Relaxed structures: CoZn

Films of CoZn with (10-10) faces were cut to different thicknesses. Each has the bulk's composition, and bare surfaces. The in-plane lattice was held at the bulk's, and all atoms relaxed.

CoZn (P6/mmm), spin-polarized, relaxed in PBE (Quantum ESPRESSO):
{"group": "P6/mmm", "cell": {"a": 4.883, "c": 4.214}, "sites": [["Co", "3f", 0, 0.5, 0], ["Zn", "1a", 0, 0, 0], ["Zn", "2d", "1/3", "2/3", 0.5]]}

The (10-10) surface of CoZn (P6/mmm), 7.1 Å film, spin-polarized, relaxed in PBE (Quantum ESPRESSO):
10
Lattice="4.8834 0 0 0 4.2137 0 0 0 18.6459" pbc="T T F"
Zn 2.442 2.107 6.724
Co 1.224 0 7.24
Co 3.659 0 7.24
Zn 0 2.107 7.865
Co 0 0 9.323
Zn 2.442 0 9.323
Zn 0 2.107 10.781
Co 1.224 0 11.405
Co 3.659 0 11.405
Zn 2.442 2.107 11.922

The (10-10) surface of CoZn (P6/mmm), 11.3 Å film, spin-polarized, relaxed in PBE (Quantum ESPRESSO):
16
Lattice="4.8834 0 0 0 4.2137 0 0 0 22.8803" pbc="T T F"
Zn 2.442 2.107 6.696
Co 1.237 0 7.242
Co 3.646 0 7.242
Zn 0 2.107 7.828
Co 0 0 9.289
Zn 2.442 0 9.344
Zn 0 2.107 10.715
Co 1.221 0 11.44
Co 3.663 0 11.44
Zn 2.442 2.107 12.166
Zn 0 0 13.536
Co 2.442 0 13.591
Zn 2.442 2.107 15.053
Co 1.204 0 15.638
Co 3.679 0 15.638
Zn 0 2.107 16.185

The (10-10) surface of CoZn (P6/mmm), 15.5 Å film, spin-polarized, relaxed in PBE (Quantum ESPRESSO):
22
Lattice="4.8834 0 0 0 4.2137 0 0 0 27.1147" pbc="T T F"
Zn 2.442 2.107 6.698
Co 1.235 0 7.239
Co 3.648 0 7.239
Zn 0 2.107 7.832
Co 0 0 9.289
Zn 2.442 0 9.342
Zn 0 2.107 10.71
Co 1.215 0 11.44
Co 3.668 0 11.44
Zn 2.442 2.107 12.146
Zn 0 0 13.557
Co 2.442 0 13.557
Zn 2.442 2.107 14.969
Co 1.215 0 15.675
Co 3.668 0 15.675
Zn 0 2.107 16.404
Co 0 0 17.825
Zn 2.442 0 17.772
Zn 0 2.107 19.282
Co 1.235 0 19.876
Co 3.648 0 19.876
Zn 2.442 2.107 20.416
